Relaxed structures: Nb3WV2C6

In Nb3WV2C6, one Nb atom in 6 (site 3 of 3) was replaced by Zr, Mo or Ta. All runs used one cell of 24 atoms, in which the atoms and the lattice relaxed.

Nb3WV2C6 (Pm), relaxed in r2SCAN+SOC:
{"group": "Pm", "cell": {"a": 5.363, "b": 3.085, "c": 7.509, "beta": 90.18}, "sites": [["C", "1a", 0.0035, 0, 0.4906], ["C", "1a", 0.3315, 0, 0.8277], ["C", "1a", 0.6688, 0, 0.1818], ["C", "1b", 0.168, 0.5, 0.1789], ["C", "1b", 0.4927, 0.5, 0.4883], ["C", "1b", 0.834, 0.5, 0.8318], ["Nb", "1a", 0.0027, 0, 0.0045], ["Nb", "1a", 0.6681, 0, 0.6561], ["Nb", "1b", 0.5009, 0.5, 0.0103], ["V", "1a", 0.3201, 0, 0.3398], ["V", "1b", 0.8488, 0.5, 0.3297], ["W", "1b", 0.1611, 0.5, 0.6604]]}

Nb3WV2C6 (Pm), relaxed in HSE06:
{"group": "Pm", "cell": {"a": 5.332, "b": 3.062, "c": 7.453, "beta": 90.25}, "sites": [["C", "1a", 0.0025, 0, 0.4895], ["C", "1a", 0.3324, 0, 0.8282], ["C", "1a", 0.6692, 0, 0.183], ["C", "1b", 0.1688, 0.5, 0.1793], ["C", "1b", 0.4924, 0.5, 0.4866], ["C", "1b", 0.8327, 0.5, 0.8322], ["Nb", "1a", 0.0029, 0, 0.0045], ["Nb", "1a", 0.6677, 0, 0.6555], ["Nb", "1b", 0.501, 0.5, 0.0111], ["V", "1a", 0.3182, 0, 0.3404], ["V", "1b", 0.852, 0.5, 0.3296], ["W", "1b", 0.1603, 0.5, 0.66]]}

Zr substituting for Nb (site 3 of 3) in Nb3WV2C6 (Pm), 1 in 6, relaxed in r2SCAN:
24
Lattice="0 -6.1985 0 -5.3952 -3.0993 0.013 0.0182 3.0993 -7.525" pbc="T T T"
Zr -2.677 -4.649 -7.455
Nb -5.363 -3.093 -7.476
Nb -5.363 -0.006 -7.476
Nb -2.659 -1.55 -7.409
C -4.47 -1.55 -6.177
C -4.511 -4.649 -6.148
C -1.747 -3.069 -6.133
C -1.747 -0.03 -6.133
V -0.789 -1.55 -5.005
V -0.775 1.55 -5.04
V -3.675 -6.229 -4.948
V -3.675 -3.069 -4.948
C -2.731 -4.649 -3.85
C -5.373 -6.2 -3.819
C -5.373 -3.097 -3.819
C -2.732 -1.55 -3.839
Nb -1.785 -3.098 -2.595
W -4.538 -1.55 -2.585
Nb -1.785 -0.001 -2.595
W -4.515 -4.649 -2.541
C -3.619 -6.176 -1.311
C -0.889 -4.649 -1.266
C -3.619 -3.122 -1.311
C -0.867 -1.55 -1.288

Zr substituting for Nb (site 3 of 3) in Nb3WV2C6 (Pm), 1 in 6, relaxed in PBEsol:
24
Lattice="0 -6.1612 0 -5.3497 -3.0806 0.0074 0.0103 3.0806 -7.473" pbc="T T T"
Nb -5.331 -6.164 -7.418
Zr -2.661 -4.621 -7.403
Nb -5.331 -3.078 -7.418
Nb -2.653 -1.54 -7.391
C -4.477 -4.621 -6.102
C -1.749 -3.05 -6.082
C -4.442 -1.54 -6.133
C -1.749 -0.03 -6.082
V -0.816 -1.54 -4.972
V -0.789 1.54 -4.98
V -3.636 -6.189 -4.935
V -3.636 -3.052 -4.935
C -5.33 -6.164 -3.805
C -2.7 -4.621 -3.841
C -5.33 -3.078 -3.805
C -2.705 -1.54 -3.824
Nb -1.769 -3.08 -2.574
W -4.486 -1.54 -2.552
Nb -1.769 0 -2.574
W -4.477 -4.621 -2.549
C -3.59 -6.14 -1.303
C -0.881 -4.621 -1.256
C -3.59 -3.102 -1.303
C -0.856 -1.54 -1.278

Zr substituting for Nb (site 3 of 3) in Nb3WV2C6 (Pm), 1 in 6, relaxed in r2SCAN+SOC:
24
Lattice="0 -6.198 0 -5.3964 -3.099 0.0131 0.0184 3.099 -7.5232" pbc="T T T"
Zr -2.677 -4.648 -7.453
Nb -5.362 -3.092 -7.474
Nb -5.362 -0.007 -7.474
Nb -2.657 -1.549 -7.405
C -4.471 -1.549 -6.176
C -4.511 -4.648 -6.147
C -1.746 -3.069 -6.131
C -1.746 -0.03 -6.131
V -0.787 -1.549 -5.002
V -0.773 1.549 -5.04
V -3.677 -6.23 -4.947
V -3.677 -3.067 -4.947
C -5.374 -6.2 -3.818
C -2.733 -4.648 -3.849
C -5.374 -3.097 -3.818
C -2.733 -1.549 -3.838
Nb -1.787 -3.097 -2.595
W -4.541 -1.549 -2.586
Nb -1.787 -0.002 -2.595
W -4.519 -4.648 -2.54
C -3.62 -6.175 -1.311
C -0.889 -4.648 -1.266
C -3.62 -3.122 -1.311
C -0.868 -1.549 -1.287

Zr substituting for Nb (site 3 of 3) in Nb3WV2C6 (Pm), 1 in 6, relaxed in HSE06:
24
Lattice="0 -6.1602 0 -5.364 -3.0801 0.0148 0.0208 3.0801 -7.4675" pbc="T T T"
Zr -2.661 -4.62 -7.388
Nb -5.325 -3.063 -7.419
Nb -5.325 -0.017 -7.419
Nb -2.634 -1.54 -7.339
C -4.484 -4.62 -6.09
C -1.73 -3.05 -6.077
C -4.438 -1.54 -6.134
C -1.73 -0.03 -6.077
V -0.759 -1.54 -4.953
V -0.752 1.54 -5.004
V -3.663 -6.227 -4.907
V -3.663 -3.013 -4.907
C -5.348 -6.161 -3.796
C -2.72 -4.62 -3.831
C -5.348 -3.079 -3.796
C -2.709 -1.54 -3.821
Nb -1.781 -3.069 -2.577
W -4.519 -1.54 -2.583
Nb -1.781 -0.011 -2.577
W -4.49 -4.62 -2.521
C -3.594 -6.137 -1.296
C -0.888 -4.62 -1.256
C -3.594 -3.103 -1.296
C -0.87 -1.54 -1.274

Mo substituting for Nb (site 3 of 3) in Nb3WV2C6 (Pm), 1 in 6, relaxed in r2SCAN:
24
Lattice="0 -6.1695 0 -5.3412 -3.0848 -0.009 -0.0127 3.0848 -7.5023" pbc="T T T"
Nb -5.34 -6.166 -7.471
Mo -2.757 -4.627 -7.453
Nb -5.34 -3.088 -7.471
Nb -2.64 -1.542 -7.404
C -4.452 -4.627 -6.164
C -1.796 -3.093 -6.157
C -4.471 -1.542 -6.156
C -1.796 0.008 -6.157
V -1.049 -4.627 -5.078
V -3.564 -6.114 -5.004
V -3.564 -3.141 -5.004
V -0.738 -1.542 -4.919
C -5.322 -6.172 -3.833
C -2.691 -4.627 -3.845
C -5.322 -3.082 -3.833
C -2.698 -1.542 -3.843
W -4.372 -4.627 -2.562
W -4.521 -1.542 -2.616
Nb -1.799 -3.092 -2.546
Nb -1.799 0.007 -2.546
C -3.582 -6.179 -1.285
C -0.877 -4.627 -1.261
C -3.582 -3.076 -1.285
C -0.881 -1.542 -1.264

Mo substituting for Nb (site 3 of 3) in Nb3WV2C6 (Pm), 1 in 6, relaxed in PBEsol:
24
Lattice="0 -6.118 0 -5.3021 -3.059 -0.0054 -0.0075 3.059 -7.45" pbc="T T T"
Nb -5.307 -6.112 -7.405
Mo -2.674 -4.588 -7.368
Nb -5.307 -3.065 -7.405
Nb -2.648 -1.529 -7.404
C -4.418 -4.589 -6.114
C -1.78 -3.064 -6.107
C -4.425 -1.53 -6.096
C -1.78 0.005 -6.107
V -3.529 -6.064 -4.976
V -0.952 -4.589 -4.971
V -3.529 -3.113 -4.976
V -0.847 -1.529 -4.953
C -5.281 -6.122 -3.814
C -2.67 -4.588 -3.818
C -5.281 -3.055 -3.814
C -2.681 -1.529 -3.825
W -4.394 -4.588 -2.576
Nb -1.776 -3.066 -2.533
W -4.435 -1.529 -2.538
Nb -1.776 0.007 -2.533
C -3.552 -6.129 -1.266
C -0.869 -4.589 -1.254
C -3.552 -3.048 -1.266
C -0.872 -1.529 -1.255

Mo substituting for Nb (site 3 of 3) in Nb3WV2C6 (Pm), 1 in 6, relaxed in r2SCAN+SOC:
24
Lattice="0 -6.1679 0 -5.3412 -3.0839 -0.0084 -0.0118 3.0839 -7.5021" pbc="T T T"
Nb -5.34 -6.164 -7.469
Nb -5.34 -3.088 -7.469
Mo -2.755 -4.626 -7.448
Nb -2.64 -1.542 -7.407
C -4.452 -4.626 -6.164
C -1.795 -3.092 -6.157
C -4.47 -1.542 -6.155
C -1.795 0.008 -6.157
V -1.045 -4.626 -5.073
V -3.562 -6.11 -5.004
V -3.562 -3.141 -5.004
V -0.742 -1.542 -4.925
C -5.322 -6.171 -3.832
C -2.692 -4.626 -3.844
C -5.322 -3.081 -3.832
C -2.699 -1.542 -3.843
W -4.374 -4.626 -2.565
W -4.519 -1.542 -2.61
Nb -1.798 -3.091 -2.546
Nb -1.798 0.008 -2.546
C -3.582 -6.177 -1.284
C -0.876 -4.626 -1.261
C -3.582 -3.075 -1.284
C -0.879 -1.542 -1.264

Ta substituting for Nb (site 3 of 3) in Nb3WV2C6 (Pm), 1 in 6, relaxed in r2SCAN:
24
Lattice="0 -6.17 0 -5.3642 -3.085 0.0103 0.0144 3.085 -7.5022" pbc="T T T"
Nb -5.335 -3.077 -7.459
Nb -5.335 -0.008 -7.459
Ta -2.667 -4.627 -7.442
Nb -2.659 -1.542 -7.398
C -4.439 -4.627 -6.158
C -4.451 -1.542 -6.152
C -1.77 -3.098 -6.142
C -1.77 0.013 -6.142
V -0.807 1.542 -5.055
V -0.786 -1.542 -5.004
V -3.641 -6.189 -4.941
V -3.641 -3.066 -4.941
C -5.339 -6.166 -3.812
C -2.721 -4.627 -3.829
C -5.339 -3.089 -3.812
C -2.708 -1.542 -3.839
Nb -1.775 -3.08 -2.58
W -4.507 -1.542 -2.571
Nb -1.775 -0.004 -2.58
W -4.489 -4.627 -2.5
C -3.577 -6.179 -1.278
C -0.888 -4.627 -1.263
C -3.577 -3.076 -1.278
C -0.902 -1.542 -1.252

Ta substituting for Nb (site 3 of 3) in Nb3WV2C6 (Pm), 1 in 6, relaxed in PBEsol:
24
Lattice="0 -6.1349 0 -5.324 -3.0675 0.0051 0.0072 3.0675 -7.4522" pbc="T T T"
Nb -5.306 -6.139 -7.404
Ta -2.651 -4.601 -7.387
Nb -5.306 -3.063 -7.404
Nb -2.649 -1.534 -7.375
C -4.416 -4.601 -6.112
C -1.767 -3.075 -6.093
C -4.424 -1.534 -6.11
C -1.767 0.007 -6.093
V -0.815 -1.534 -4.979
V -0.815 1.534 -4.989
V -3.606 -6.15 -4.927
V -3.606 -3.052 -4.927
C -5.303 -6.131 -3.798
C -2.693 -4.601 -3.82
C -5.303 -3.071 -3.798
C -2.686 -1.534 -3.823
Nb -1.765 -3.064 -2.56
Nb -1.765 -0.004 -2.56
W -4.455 -4.601 -2.514
W -4.462 -1.534 -2.542
C -3.553 -6.142 -1.272
C -0.88 -4.601 -1.254
C -3.553 -3.06 -1.272
C -0.889 -1.534 -1.246

Ta substituting for Nb (site 3 of 3) in Nb3WV2C6 (Pm), 1 in 6, relaxed in r2SCAN+SOC:
24
Lattice="0 -6.1698 0 -5.3635 -3.0849 0.0093 0.0131 3.0849 -7.5045" pbc="T T T"
Ta -2.669 -4.627 -7.46
Nb -5.336 -3.075 -7.461
Nb -5.336 -0.01 -7.461
Nb -2.658 -1.542 -7.386
C -4.439 -4.627 -6.161
C -4.452 -1.542 -6.154
C -1.771 -3.101 -6.145
C -1.771 0.016 -6.145
V -0.815 1.542 -5.073
V -0.782 -1.542 -4.985
V -3.641 -6.189 -4.946
V -3.641 -3.066 -4.946
C -5.338 -6.165 -3.813
C -2.724 -4.627 -3.829
C -5.338 -3.09 -3.813
C -2.707 -1.542 -3.841
Nb -1.775 -3.081 -2.581
W -4.51 -1.542 -2.591
Nb -1.775 -0.004 -2.581
W -4.485 -4.627 -2.484
C -3.577 -6.179 -1.278
C -0.885 -4.627 -1.264
C -3.577 -3.076 -1.278
C -0.903 -1.542 -1.252

Ta substituting for Nb (site 3 of 3) in Nb3WV2C6 (Pm), 1 in 6, relaxed in HSE06:
24
Lattice="0 -6.131 0 -5.3335 -3.0655 0.0131 0.0184 3.0655 -7.4542" pbc="T T T"
Ta -2.651 -4.598 -7.411
Nb -5.297 -3.042 -7.406
Nb -5.297 -0.024 -7.406
Nb -2.638 -1.533 -7.325
C -4.412 -4.598 -6.103
C -1.753 -3.08 -6.091
C -4.416 -1.533 -6.115
C -1.753 0.014 -6.091
V -0.787 1.533 -5.049
V -3.627 -6.191 -4.909
V -3.627 -3.006 -4.909
V -0.749 -1.533 -4.937
C -5.311 -6.125 -3.792
C -2.711 -4.598 -3.811
C -5.311 -3.071 -3.792
C -2.68 -1.533 -3.826
Nb -1.771 -3.052 -2.567
W -4.49 -1.533 -2.587
Nb -1.771 -0.014 -2.567
W -4.462 -4.598 -2.448
C -3.554 -6.139 -1.267
C -0.885 -4.598 -1.254
C -3.554 -3.058 -1.267
C -0.903 -1.533 -1.243
